Relaxed structures: Co2AgSn4

In Co2AgSn4, every Ag atom was replaced by Ni or Pd. Each began in the structure of Co2AgSn4, and the atoms and the lattice relaxed within its symmetry.

Co2AgSn4 (R-3m), relaxed in r2SCAN-L (VASP):
{"group": "R-3m", "cell": {"a": 4.193, "c": 27.409}, "sites": [["Ag", "3a", 0, 0, 0], ["Co", "6c", 0, 0, 0.0996], ["Sn", "6c", 0, 0, 0.1991], ["Sn", "6c", 0, 0, 0.3939]]}

Co2AgSn4 (R-3m), relaxed in r2SCAN+rVV10 (our DFT code):
{"group": "R-3m", "cell": {"a": 4.15, "c": 27.12}, "sites": [["Ag", "3a", 0, 0, 0], ["Co", "6c", 0, 0, 0.0994], ["Sn", "6c", 0, 0, 0.1991], ["Sn", "6c", 0, 0, 0.3931]]}

Co2AgSn4 (R-3m), relaxed in BLYP (SIESTA):
{"group": "R-3m", "cell": {"a": 4.343, "c": 28.233}, "sites": [["Ag", "3a", 0, 0, 0], ["Co", "6c", 0, 0, 0.0991], ["Sn", "6c", 0, 0, 0.1995], ["Sn", "6c", 0, 0, 0.3941]]}

Co2NiSn4 (R-3m), relaxed in PBEsol (our DFT code):
{"group": "R-3m", "cell": {"a": 4.022, "c": 26.503}, "sites": [["Co", "6c", 0, 0, 0.0942], ["Ni", "3a", 0, 0, 0], ["Sn", "6c", 0, 0, 0.2005], ["Sn", "6c", 0, 0, 0.38]]}

Co2NiSn4 (R-3m), relaxed in r2SCAN+rVV10 (our DFT code):
{"group": "R-3m", "cell": {"a": 4.027, "c": 26.51}, "sites": [["Co", "6c", 0, 0, 0.0944], ["Ni", "3a", 0, 0, 0], ["Sn", "6c", 0, 0, 0.2003], ["Sn", "6c", 0, 0, 0.38]]}

Co2NiSn4 (R-3m), relaxed in HSE06 (our DFT code):
{"group": "R-3m", "cell": {"a": 3.997, "c": 26.937}, "sites": [["Co", "6c", 0, 0, 0.0946], ["Ni", "3a", 0, 0, 0], ["Sn", "6c", 0, 0, 0.2004], ["Sn", "6c", 0, 0, 0.3801]]}

Co2NiSn4 (R-3m), relaxed in BLYP (SIESTA):
{"group": "R-3m", "cell": {"a": 4.186, "c": 27.614}, "sites": [["Co", "6c", 0, 0, 0.0932], ["Ni", "3a", 0, 0, 0], ["Sn", "6c", 0, 0, 0.2013], ["Sn", "6c", 0, 0, 0.3799]]}

Co2PdSn4 (R-3m), relaxed in LDA (VASP):
{"group": "R-3m", "cell": {"a": 4.024, "c": 27.05}, "sites": [["Co", "6c", 0, 0, 0.0978], ["Pd", "3a", 0, 0, 0], ["Sn", "6c", 0, 0, 0.1995], ["Sn", "6c", 0, 0, 0.3853]]}

Co2PdSn4 (R-3m), relaxed in r2SCAN-L (VASP):
{"group": "R-3m", "cell": {"a": 4.103, "c": 27.536}, "sites": [["Co", "6c", 0, 0, 0.0981], ["Pd", "3a", 0, 0, 0], ["Sn", "6c", 0, 0, 0.199], ["Sn", "6c", 0, 0, 0.3862]]}

Co2PdSn4 (R-3m), relaxed in HSE06 (our DFT code):
{"group": "R-3m", "cell": {"a": 4.037, "c": 27.623}, "sites": [["Co", "6c", 0, 0, 0.0981], ["Pd", "3a", 0, 0, 0], ["Sn", "6c", 0, 0, 0.1988], ["Sn", "6c", 0, 0, 0.3859]]}

Co2PdSn4 (R-3m), relaxed in BLYP (SIESTA):
{"group": "R-3m", "cell": {"a": 4.233, "c": 28.331}, "sites": [["Co", "6c", 0, 0, 0.0976], ["Pd", "3a", 0, 0, 0], ["Sn", "6c", 0, 0, 0.1998], ["Sn", "6c", 0, 0, 0.3855]]}

Co2NiSn4 (R-3m), held on the lattice of Co2AgSn4, relaxed in r2SCAN (our DFT code):
{"group": "R-3m", "cell": {"a": 4.17, "c": 27.245}, "sites": [["Co", "6c", 0, 0, 0.0941], ["Ni", "3a", 0, 0, 0], ["Sn", "6c", 0, 0, 0.2007], ["Sn", "6c", 0, 0, 0.3804]]}

Co2NiSn4 (R-3m), held on the lattice of Co2AgSn4, relaxed in PBEsol (our DFT code):
{"group": "R-3m", "cell": {"a": 4.141, "c": 27.044}, "sites": [["Co", "6c", 0, 0, 0.0939], ["Ni", "3a", 0, 0, 0], ["Sn", "6c", 0, 0, 0.201], ["Sn", "6c", 0, 0, 0.3802]]}

Co2NiSn4 (R-3m), held on the lattice of Co2AgSn4, relaxed in r2SCAN+rVV10 (our DFT code):
{"group": "R-3m", "cell": {"a": 4.15, "c": 27.118}, "sites": [["Co", "6c", 0, 0, 0.0942], ["Ni", "3a", 0, 0, 0], ["Sn", "6c", 0, 0, 0.2006], ["Sn", "6c", 0, 0, 0.3803]]}

Co2NiSn4 (R-3m), held on the lattice of Co2AgSn4, relaxed in HSE06 (our DFT code):
{"group": "R-3m", "cell": {"a": 4.145, "c": 27.301}, "sites": [["Co", "6c", 0, 0, 0.0948], ["Ni", "3a", 0, 0, 0], ["Sn", "6c", 0, 0, 0.2006], ["Sn", "6c", 0, 0, 0.38]]}

Co2NiSn4 (R-3m), held on the lattice of Co2AgSn4, relaxed in BLYP (SIESTA):
{"group": "R-3m", "cell": {"a": 4.343, "c": 28.241}, "sites": [["Co", "6c", 0, 0, 0.0919], ["Ni", "3a", 0, 0, 0], ["Sn", "6c", 0, 0, 0.2025], ["Sn", "6c", 0, 0, 0.3801]]}
